Orthorhombic Na2Se3 from first principles

The starting structure is that of Cs2Te3 (Cmc2_1), with Te replaced by Se and Cs replaced by Na.

Method
Structure relaxed by PBEsol in the program GPAW. Relaxed separately: the machine-learned potential PET-MAD-S 1.6.

Computing times, on virtual CPUs of a shared server
Method | k-points | One run
PBEsol (GPAW) | 4×4×4 | 74 s on 4 CPUs
PET-MAD-S 1.6 | n/a | under 1 s on 1 CPU
One run is the wall time to compute the 10-atom cell from scratch, at fixed geometry with those k-points, plus any analysis of its bands, orbitals and charges, which differs between methods.

In PBEsol, the conduction edge lies off the points of symmetry and was only roughly located, which at times puts the electron mass 10% or more off.

Structure
data_Na2Se3
_symmetry_space_group_name_H-M 'Cmc21'
_symmetry_Int_Tables_number 36
_cell_length_a 7.296
_cell_length_b 9.474
_cell_length_c 6.845
_cell_angle_alpha 90
_cell_angle_beta 90
_cell_angle_gamma 90
loop_
_atom_site_label
_atom_site_fract_x
_atom_site_fract_y
_atom_site_fract_z
Na1 0 0.0994 0.3689
Na2 0 0.4086 0.1598
Se1 0 0.215 0.7942
Se2 0.2555 0.149 0.0081

Stability
At 0 K, PBEsol finds no imaginary vibration at the zone centre, though PET-MAD-S 1.6 finds it unstable against strain.

Properties
Property | PBEsol | PET-MAD-S 1.6
Band gap (eV) | 0.49 | n/a
Formation energy (eV/atom) | −0.653 | −0.788
Volume per atom (Å³) | 23.66 | 24.84
Harmonic-mean electron mass (m_e) | 0.311 | n/a
Harmonic-mean hole mass (m_e) | 0.51 | n/a
Highest TO phonon at Γ (cm⁻¹) | 234 | 254

In PBEsol the gap is indirect; the valence edge is mainly Se p; the conduction edge is mainly Se p.